BaSb5O8 (P4/m)

This crystal was modelled from BaNb5O8 (P4/m) by replacing Nb by Sb.

Structure relaxed by r2SCAN in our DFT code. Relaxed separately: PBEsol (our DFT code) and the machine-learned potential PET-MAD-S 1.6.

Computing times, on virtual CPUs of a shared AMD EPYC server
Method | k-points | One run
r2SCAN (our DFT code) | 5×5×8 | 67 s on 1 CPU
r2SCAN (GPAW) | 5×5×8 | not given
PBEsol (our DFT code) | 5×5×8 | 44 s on 1 CPU
r2SCAN+D3(BJ) (our DFT code) | 5×5×8 | 38 s on 1 CPU
r2SCAN-L (VASP) | 5×5×8 | not given
HSE06 (our DFT code) | 5×5×8 | 51 s on 8 CPUs
PET-MAD-S 1.6 | n/a | under 1 s on 1 CPU
One run is the wall time to compute the 14-atom cell from scratch, at fixed geometry with those k-points, plus any analysis of its bands, orbitals and charges, which differs between methods.

A machine-learned potential finds that this structure, once disturbed, distorts and gains at least 157 meV per atom. The density of states is a broadened average over interpolated bands, and can be 20% or more from the value at the Fermi level itself.

Property | Method and value
Formation energy (eV/atom) | r2SCAN gives −1.363, PBEsol gives −1.341
Volume per atom (Å³) | r2SCAN gives 16.97, PBEsol gives 16.69, PET-MAD-S 1.6 gives 16.87
Density of states within 0.4 eV of E_F (states/eV per atom) | r2SCAN gives 0.17, PBEsol gives 0.17
Highest phonon at Γ (cm⁻¹) | PBEsol gives 650, PET-MAD-S 1.6 gives 675

It has no band gap in r2SCAN, and the states at the Fermi level are mainly Sb p and O p. It has none in HSE06 either.

At 0 K, PBEsol finds it unstable, with imaginary vibration at the zone centre (down to 82i cm⁻¹).

The crystal is tetragonal (P4/m). Its primitive cell in fractional coordinates:
a, b, c = 7.405, 7.405, 4.333 Å; α, β, γ = 90°, 90°, 90°
O 0.2314 0.3153 0
O 0.7686 0.6847 0
O 0.6847 0.2314 0
O 0.3153 0.7686 0
O 0.0557 0.7451 0.5
O 0.9443 0.2549 0.5
O 0.2549 0.0557 0.5
O 0.7451 0.9443 0.5
Sb 0.5 0.5 0
Sb 0.2047 0.3221 0.5
Sb 0.7953 0.6779 0.5
Sb 0.6779 0.2047 0.5
Sb 0.3221 0.7953 0.5
Ba 0 0 0